Relaxed structures: KLaTi2O6

In KLaTi2O6, one O atom in 24 (site 2 of 3) was replaced by N, F or P. All runs used one cell of 40 atoms, in which the atoms and the lattice relaxed.

KLaTi2O6 (Imm2), relaxed in r2SCAN:
{"group": "Imm2", "cell": {"a": 5.523, "b": 7.786, "c": 5.536}, "sites": [["K", "2a", 0, 0, 0.9982], ["La", "2b", 0, 0.5, 0.9907], ["O", "2a", 0, 0, 0.5308], ["O", "2b", 0, 0.5, 0.4462], ["O", "8e", 0.2423, 0.2725, 0.7627], ["Ti", "4d", 0, 0.2488, 0.4917]]}

N substituting for O (site 2 of 3) in KLaTi2O6 (Imm2), 1 in 24, spin-polarized, relaxed in r2SCAN:
{"group": "Fmm2", "cell": {"a": 11.026, "b": 15.657, "c": 11.086}, "sites": [["K", "4a", 0, 0, 0.5006], ["K", "4a", 0, 0, 0.9975], ["K", "8b", 0.25, 0.25, 0.2493], ["La", "8c", 0, 0.2487, 0.9964], ["La", "8d", 0.2481, 0, 0.2447], ["N", "4a", 0, 0, 0.2644], ["O", "4a", 0, 0, 0.7652], ["O", "8b", 0.25, 0.25, 0.0153], ["O", "8c", 0, 0.2478, 0.7222], ["O", "8d", 0.2493, 0, 0.4735], ["O", "16e", 0.1206, 0.1372, 0.3816], ["O", "16e", 0.1214, 0.1359, 0.8813], ["O", "16e", 0.1279, 0.1148, 0.1303], ["O", "16e", 0.1293, 0.1132, 0.6314], ["Ti", "8c", 0, 0.1234, 0.7453], ["Ti", "8c", 0, 0.1279, 0.2478], ["Ti", "16e", 0.2494, 0.1255, 0.9962]]}

N substituting for O (site 2 of 3) in KLaTi2O6 (Imm2), 1 in 24, spin-polarized, relaxed in PBEsol:
{"group": "Fmm2", "cell": {"a": 10.979, "b": 15.555, "c": 11.036}, "sites": [["K", "4a", 0, 0, 0.5013], ["K", "4a", 0, 0, 0.9975], ["K", "8b", 0.25, 0.25, 0.2497], ["La", "8c", 0, 0.2487, 0.997], ["La", "8d", 0.2483, 0, 0.2452], ["N", "4a", 0, 0, 0.2641], ["O", "4a", 0, 0, 0.7658], ["O", "8b", 0.25, 0.25, 0.0161], ["O", "8c", 0, 0.2478, 0.7178], ["O", "8d", 0.2494, 0, 0.4697], ["O", "16e", 0.12, 0.1381, 0.3814], ["O", "16e", 0.1206, 0.1372, 0.8811], ["O", "16e", 0.1287, 0.1134, 0.1301], ["O", "16e", 0.1302, 0.112, 0.6311], ["Ti", "8c", 0, 0.1239, 0.747], ["Ti", "8c", 0, 0.127, 0.2499], ["Ti", "16e", 0.2493, 0.1253, 0.998]]}

N substituting for O (site 2 of 3) in KLaTi2O6 (Imm2), 1 in 24, spin-polarized, relaxed in HSE06:
{"group": "Fmm2", "cell": {"a": 10.987, "b": 15.624, "c": 11.054}, "sites": [["K", "4a", 0, 0, 0.5], ["K", "4a", 0, 0, 0.9974], ["K", "8b", 0.25, 0.25, 0.2489], ["La", "8c", 0, 0.2488, 0.9951], ["La", "8d", 0.2474, 0, 0.2437], ["N", "4a", 0, 0, 0.2648], ["O", "4a", 0, 0, 0.7657], ["O", "8b", 0.25, 0.25, 0.0154], ["O", "8c", 0, 0.2478, 0.7231], ["O", "8d", 0.2494, 0, 0.4742], ["O", "16e", 0.1208, 0.1372, 0.3822], ["O", "16e", 0.1216, 0.136, 0.8822], ["O", "16e", 0.1278, 0.1148, 0.131], ["O", "16e", 0.129, 0.1132, 0.6322], ["Ti", "8c", 0, 0.123, 0.744], ["Ti", "8c", 0, 0.1283, 0.2465], ["Ti", "16e", 0.2493, 0.1257, 0.995]]}

F substituting for O (site 2 of 3) in KLaTi2O6 (Imm2), 1 in 24, relaxed in r2SCAN:
{"group": "Fmm2", "cell": {"a": 11.038, "b": 15.695, "c": 11.056}, "sites": [["F", "4a", 0, 0, 0.2686], ["K", "4a", 0, 0, 0.0003], ["K", "4a", 0, 0, 0.4986], ["K", "8b", 0.25, 0.25, 0.2493], ["La", "8c", 0, 0.2492, 0.4921], ["La", "8d", 0.2458, 0, 0.7458], ["O", "4a", 0, 0, 0.7653], ["O", "8b", 0.25, 0.25, 0.0147], ["O", "8c", 0, 0.25, 0.223], ["O", "8d", 0.25, 0, 0.4731], ["O", "16e", 0.12, 0.1354, 0.3801], ["O", "16e", 0.1209, 0.136, 0.8808], ["O", "16e", 0.1278, 0.112, 0.1329], ["O", "16e", 0.129, 0.1138, 0.6312], ["Ti", "8c", 0, 0.1223, 0.7472], ["Ti", "8c", 0, 0.1337, 0.2447], ["Ti", "16e", 0.2499, 0.1252, 0.4968]]}

F substituting for O (site 2 of 3) in KLaTi2O6 (Imm2), 1 in 24, relaxed in PBEsol:
{"group": "Fmm2", "cell": {"a": 10.987, "b": 15.611, "c": 11.006}, "sites": [["F", "4a", 0, 0, 0.2705], ["K", "4a", 0, 0, 0.0003], ["K", "4a", 0, 0, 0.499], ["K", "8b", 0.25, 0.25, 0.2493], ["La", "8c", 0, 0.2492, 0.4916], ["La", "8d", 0.2453, 0, 0.7455], ["O", "4a", 0, 0, 0.7667], ["O", "8b", 0.25, 0.25, 0.0162], ["O", "8c", 0, 0.2499, 0.7202], ["O", "8d", 0.25, 0, 0.9704], ["O", "16e", 0.1195, 0.1366, 0.3805], ["O", "16e", 0.1203, 0.1372, 0.8811], ["O", "16e", 0.1284, 0.1107, 0.1332], ["O", "16e", 0.1295, 0.1127, 0.6315], ["Ti", "8c", 0, 0.1225, 0.7474], ["Ti", "8c", 0, 0.1334, 0.2445], ["Ti", "16e", 0.2499, 0.1252, 0.497]]}

F substituting for O (site 2 of 3) in KLaTi2O6 (Imm2), 1 in 24, relaxed in HSE06:
{"group": "Fmm2", "cell": {"a": 11.004, "b": 15.658, "c": 11.018}, "sites": [["F", "4a", 0, 0, 0.2686], ["K", "4a", 0, 0, 0.0003], ["K", "4a", 0, 0, 0.4987], ["K", "8b", 0.25, 0.25, 0.2491], ["La", "8c", 0, 0.2492, 0.4917], ["La", "8d", 0.2452, 0, 0.7452], ["O", "4a", 0, 0, 0.7649], ["O", "8b", 0.25, 0.25, 0.0144], ["O", "8c", 0, 0.2498, 0.2233], ["O", "8d", 0.2498, 0, 0.4732], ["O", "16e", 0.1199, 0.1357, 0.3805], ["O", "16e", 0.1209, 0.1359, 0.881], ["O", "16e", 0.1278, 0.1121, 0.1332], ["O", "16e", 0.129, 0.1139, 0.6315], ["Ti", "8c", 0, 0.1222, 0.7472], ["Ti", "8c", 0, 0.134, 0.2443], ["Ti", "16e", 0.2497, 0.1253, 0.4965]]}

P substituting for O (site 2 of 3) in KLaTi2O6 (Imm2), 1 in 24, spin-polarized, relaxed in r2SCAN:
{"group": "Fmm2", "cell": {"a": 11.046, "b": 16.154, "c": 11.139}, "sites": [["K", "4a", 0, 0, 0.5157], ["K", "4a", 0, 0, 0.9982], ["K", "8b", 0.25, 0.25, 0.2476], ["La", "8c", 0, 0.2437, 0.9877], ["La", "8d", 0.2375, 0, 0.7453], ["O", "4a", 0, 0, 0.765], ["O", "8b", 0.25, 0.25, 0.0134], ["O", "8c", 0, 0.2406, 0.7323], ["O", "8d", 0.2474, 0, 0.4775], ["O", "16e", 0.1206, 0.1444, 0.3855], ["O", "16e", 0.1236, 0.1312, 0.8796], ["O", "16e", 0.1246, 0.1267, 0.1272], ["O", "16e", 0.1301, 0.1118, 0.6339], ["P", "4a", 0, 0, 0.2728], ["Ti", "8c", 0, 0.1221, 0.7443], ["Ti", "8c", 0, 0.1418, 0.2379], ["Ti", "16e", 0.2463, 0.1273, 0.4929]]}

P substituting for O (site 2 of 3) in KLaTi2O6 (Imm2), 1 in 24, spin-polarized, relaxed in PBEsol:
{"group": "Fmm2", "cell": {"a": 10.982, "b": 16.061, "c": 11.05}, "sites": [["K", "4a", 0, 0, 0.5155], ["K", "4a", 0, 0, 0.9991], ["K", "8b", 0.25, 0.25, 0.2486], ["La", "8c", 0, 0.2429, 0.9922], ["La", "8d", 0.2387, 0, 0.7454], ["O", "4a", 0, 0, 0.7661], ["O", "8b", 0.25, 0.25, 0.0153], ["O", "8c", 0, 0.2406, 0.7209], ["O", "8d", 0.2471, 0, 0.4712], ["O", "16e", 0.1193, 0.1465, 0.3849], ["O", "16e", 0.1224, 0.1333, 0.8791], ["O", "16e", 0.1259, 0.1242, 0.1275], ["O", "16e", 0.1312, 0.1099, 0.6331], ["P", "4a", 0, 0, 0.2727], ["Ti", "8c", 0, 0.1219, 0.7465], ["Ti", "8c", 0, 0.1419, 0.2429], ["Ti", "16e", 0.2466, 0.1272, 0.4955]]}

P substituting for O (site 2 of 3) in KLaTi2O6 (Imm2), 1 in 24, spin-polarized, relaxed in HSE06:
{"group": "Fmm2", "cell": {"a": 11.033, "b": 16.139, "c": 11.164}, "sites": [["K", "4a", 0, 0, 0.512], ["K", "4a", 0, 0, 0.9981], ["K", "8b", 0.25, 0.25, 0.2462], ["La", "8c", 0, 0.2399, 0.9785], ["La", "8d", 0.2332, 0, 0.7536], ["O", "4a", 0, 0, 0.763], ["O", "8b", 0.25, 0.25, 0.008], ["O", "8c", 0, 0.2394, 0.7507], ["O", "8d", 0.2476, 0, 0.4831], ["O", "16e", 0.1216, 0.1411, 0.3857], ["O", "16e", 0.1217, 0.1337, 0.1249], ["O", "16e", 0.1258, 0.1264, 0.8791], ["O", "16e", 0.13, 0.113, 0.6352], ["P", "4a", 0, 0, 0.2661], ["Ti", "8c", 0, 0.1217, 0.7414], ["Ti", "8c", 0, 0.143, 0.2348], ["Ti", "16e", 0.2449, 0.1273, 0.4922]]}
